MgCdO2 (Pm)

MgCdO2 was built from MgZnO2 (Pm; itself made from ZnO by substitution) by replacing Zn by Cd.

Method
r2SCAN: meta-GGA DFT (VASP), gave the structure
PBE0: hybrid DFT (VASP), at the r2SCAN geometry
PBEsol: plane-wave DFT (Quantum ESPRESSO), relaxed for itself
MACE-MPA-0: machine-learned potential, relaxed for itself

Computing times, on virtual CPUs of a shared Intel Xeon server
Method | k-points | One run
r2SCAN (VASP) | 4×7×3 | not given
r2SCAN (GPAW) | 4×7×3 | 6.2 min on 4 CPUs
PBEsol (Quantum ESPRESSO) | 4×7×3 | not given
PBE0 (VASP) | 3×4×2 | not given
MACE-MPA-0 | n/a | under 1 s on 1 CPU
One run is the wall time to compute the 12-atom cell from scratch, at fixed geometry with those k-points, plus any analysis of its bands, orbitals and charges, which differs between methods.

Structure
The crystal is monoclinic, Pm (No. 6), with a = 5.883 Å, b = 3.376 Å, c = 8.475 Å, β = 90.1°. Its sites are O 1b (0.835, 1/2, 0.938), 1a (0.333, 0, 0.912), 1b (0.189, 1/2, 0.603), 1a (0.007, 0, 0.230), 1a (0.636, 0, 0.585), 1b (0.494, 1/2, 0.217); Mg 1a (0.007, 0, 0.000), 1b (0.497, 1/2, 0.989), 1a (0.331, 0, 0.677); Cd 1b (0.174, 1/2, 0.344), 1b (0.832, 1/2, 0.679), 1a (0.665, 0, 0.326). Mg has 4 O at 1.93 to 2.06 Å; Cd has 4 O at 2.17 to 2.20 Å.

Stability
At 0 K, MACE-MPA-0 finds no imaginary vibration in a supercell of 24 atoms.

Properties
Band gap (eV): r2SCAN gives 1.08, PBE0 gives 2.76, PBEsol gives 0.60
Formation energy (eV/atom): r2SCAN gives −1.996, PBEsol gives −1.793, MACE-MPA-0 gives −1.911
Volume per atom (Å³): r2SCAN gives 14.02, PBEsol gives 13.98, MACE-MPA-0 gives 14.53
Bulk modulus (GPa): MACE-MPA-0 gives 94
Harmonic-mean electron mass (m_e): r2SCAN gives 0.251

In r2SCAN the gap is direct; the valence edge is mainly O p; the conduction edge is mainly Cd s and O s.